Computed properties of ZrTaV2GeSi (P4mm)

This crystal was modelled from Ta2V2GeSi (P4mm) by making a 1 + 1 superlattice of Ta and Zr (100) planes.

Structure relaxed by r2SCAN in the program VASP. Also run on that structure: LDA (GPAW). Relaxed separately: PBEsol (VASP) and the machine-learned potential SevenNet-0.

Computing times, on virtual CPUs of a shared Intel Xeon server
Method | k-points | One run
r2SCAN (VASP) | 11×11×6 | not given
r2SCAN (GPAW) | 11×11×6 | 2.4 min on 6 CPUs
PBEsol (VASP) | 11×11×6 | not given
LDA (GPAW) | 11×11×6 | 1.8 min on 2 CPUs
LAK (VASP) | 11×11×6 | not given
mBEEF (VASP) | 11×11×6 | not given
SevenNet-0 | n/a | under 1 s on 1 CPU
PBEsol+DMFT (w2dynamics) | 14×14×6 | not given
One run is the wall time to compute the 6-atom cell from scratch, at fixed geometry with those k-points, plus any analysis of its bands, orbitals and charges, which differs between methods. DMFT's k-points and times are for primitive cells, which can have fewer atoms, and one run covers its bands and all the iterations of its loop.

The density of states is a broadened average over interpolated bands, and can be 20% or more from the value at the Fermi level itself.

Tetragonal, P4mm (No. 99), with a = 3.625 Å, c = 7.155 Å
Si 1b (1/2, 1/2, 0.893)
V 2c (0, 1/2, 0.645)
Ge 1a (0, 0, 0.389)
Zr 1a (0, 0, 0.005)
Ta 1b (1/2, 1/2, 0.279)

Formation energy (eV/atom): r2SCAN gives −0.640, PBEsol gives −0.633, SevenNet-0 gives −0.617
Volume per atom (Å³): r2SCAN gives 15.67, PBEsol gives 15.36, SevenNet-0 gives 15.94
Bulk modulus (GPa): SevenNet-0 gives 176
Density of states within 0.4 eV of E_F (states/eV per atom): r2SCAN gives 0.44, PBEsol gives 0.49, LDA gives 0.51

It has no band gap in r2SCAN, and the states at the Fermi level are mainly V d and Ta d. Dynamical mean-field theory (PBEsol+DMFT in w2dynamics; U = 4.9 eV and J = 0.64 eV on V d) describes the paramagnet at 600 K. Such results depend on U and J. The paramagnet is a Fermi liquid. It has a mass enhancement of 1.1 and no large unscreened d moment.

At 0 K, SevenNet-0 finds no imaginary vibration in a supercell of 24 atoms.